Relaxed structures: In2Ga2AlAs5

One point defect at a time was put into In2Ga2AlAs5: Al-on-Ga antisite (site 2 of 2); As vacancy (next to 3 Ga and 1 In). The perfect cell has 30 atoms. Its lattice was held, and the atoms relaxed.

In2Ga2AlAs5 (Cm), relaxed in r2SCAN (VASP):
{"group": "Cm", "cell": {"a": 13.678, "b": 4.125, "c": 10.137, "beta": 119.32}, "sites": [["Al", "2a", 0.1934, 0, 0.7886], ["As", "2a", 0.0151, 0, 0.2686], ["As", "2a", 0.0959, 0.5, 0.6494], ["As", "2a", 0.2008, 0, 0.0344], ["As", "2a", 0.3015, 0.5, 0.4617], ["As", "2a", 0.3869, 0, 0.8341], ["Ga", "2a", 0.1059, 0.5, 0.412], ["Ga", "2a", 0.3991, 0, 0.5999], ["In", "2a", 0.3039, 0.5, 0.2035], ["In", "2a", 0.4975, 0.5, 0.9978]]}

A neutral Al-on-Ga antisite (site 2 of 2) in In2Ga2AlAs5 (Cm), 30-atom cell, relaxed in r2SCAN (VASP):
30
Lattice="6.8388 -6.1869 0.0035 6.8388 6.1869 0.0035 -4.9692 0 8.836" pbc="T T T"
In 6.863 -2.062 0.021
In 0.025 0 0.019
In 6.863 2.062 0.021
As 7.561 -4.124 1.47
As 7.56 0 1.474
As 7.561 4.124 1.47
Al 3.141 -2.061 1.872
Al 9.981 0 1.87
Al 3.141 2.061 1.872
As 3.784 -4.125 3.101
As 3.789 0 3.103
As 3.784 4.125 3.101
Ga 6.231 -4.126 3.539
Al 6.233 0 3.537
Ga 6.231 4.126 3.539
As 6.878 -2.061 4.758
As 0.038 0 4.758
As 6.878 2.061 4.758
Ga 2.467 -4.123 5.2
Ga 2.463 0 5.198
Ga 2.467 4.123 5.2
As 3 -2.061 6.466
As 9.837 0 6.469
As 3 2.061 6.466
In 5.564 -2.063 7.043
In -1.277 0 7.041
In 5.564 2.063 7.043
As -0.706 -2.062 8.535
As 6.136 0 8.537
As -0.706 2.062 8.535

A neutral Al-on-Ga antisite (site 2 of 2) in In2Ga2AlAs5 (Cm), 30-atom cell, relaxed in LDA (VASP):
30
Lattice="6.7722 -6.1285 0.0018 6.7722 6.1285 0.0018 -4.923 0 8.7449" pbc="T T T"
In 6.794 -2.042 0.015
In 0.026 0 0.014
In 6.794 2.042 0.015
As 7.475 -4.084 1.45
As 7.481 0 1.447
As 7.475 4.084 1.45
Al 9.885 0 1.85
Al 3.107 -2.042 1.854
Al 3.107 2.042 1.854
As 3.751 -4.086 3.077
As 3.746 0 3.078
As 3.751 4.086 3.077
Ga 6.168 -4.089 3.503
Al 6.171 0 3.504
Ga 6.168 4.089 3.503
As 6.815 -2.05 4.709
As 0.038 0 4.707
As 6.815 2.05 4.709
Ga 2.444 -4.082 5.149
Ga 2.439 0 5.148
Ga 2.444 4.082 5.149
As 2.973 -2.041 6.399
As 9.741 0 6.399
As 2.973 2.041 6.399
In 5.511 -2.044 6.966
In -1.266 0 6.963
In 5.511 2.044 6.966
As -0.701 -2.041 8.439
As 6.079 0 8.437
As -0.701 2.041 8.439

A neutral As vacancy (next to 3 Ga and 1 In) in In2Ga2AlAs5 (Cm), 30-atom cell, relaxed in r2SCAN (VASP):
29
Lattice="6.8388 -6.1869 0.0035 6.8388 6.1869 0.0035 -4.9692 0 8.836" pbc="T T T"
In 6.96 -2.062 0.024
In 13.561 0.033 0.116
In 6.723 2.03 0.113
As 7.562 4.125 1.464
As 7.494 -4.092 1.616
As 7.494 -0.033 1.616
Al 9.956 -0.018 1.784
Al 3.117 2.08 1.78
Al 3.156 -2.062 1.877
As 3.761 -4.15 3.078
As 3.761 0.025 3.078
As 3.784 4.125 3.071
Ga 6.251 4.125 3.535
Ga 6.166 -4.086 3.773
Ga 6.166 -0.039 3.773
As -0.002 -0.034 4.824
As 6.837 2.096 4.828
Ga 2.432 -4.093 5.173
Ga 2.432 -0.031 5.173
Ga 2.904 4.125 5.354
In 5.833 -2.062 6.099
As 3.124 -2.062 6.425
As 9.801 0.054 6.545
As 2.962 2.008 6.542
In -1.265 0.039 7.144
In 5.574 2.024 7.148
As 6.048 -0.232 8.372
As -0.791 2.294 8.368
As -0.649 -2.062 8.561

A neutral As vacancy (next to 3 Ga and 1 In) in In2Ga2AlAs5 (Cm), 30-atom cell, relaxed in LDA (VASP):
29
Lattice="6.7722 -6.1285 0.0018 6.7722 6.1285 0.0018 -4.923 0 8.7449" pbc="T T T"
In 6.912 -2.043 0.015
In 13.411 0.037 0.112
In 6.639 2.006 0.11
As 7.476 4.086 1.442
As 7.405 -4.055 1.606
As 7.405 -0.031 1.606
Al 9.86 -0.022 1.753
Al 3.088 2.065 1.751
Al 3.128 -2.043 1.864
As 3.735 -4.116 3.056
As 3.735 0.031 3.056
As 3.734 4.086 3.054
Ga 6.178 4.086 3.499
Ga 6.113 -4.032 3.75
Ga 6.113 -0.053 3.75
As 0.001 -0.033 4.777
As 6.773 2.076 4.778
Ga 2.414 -4.055 5.131
Ga 2.414 -0.031 5.131
Ga 2.816 4.086 5.31
In 5.82 -2.043 5.968
As 3.133 -2.043 6.358
As 9.702 0.06 6.49
As 2.93 1.983 6.489
In -1.253 0.042 7.07
In 5.519 2.001 7.071
As 5.974 -0.268 8.247
As -0.798 2.311 8.245
As -0.628 -2.043 8.465
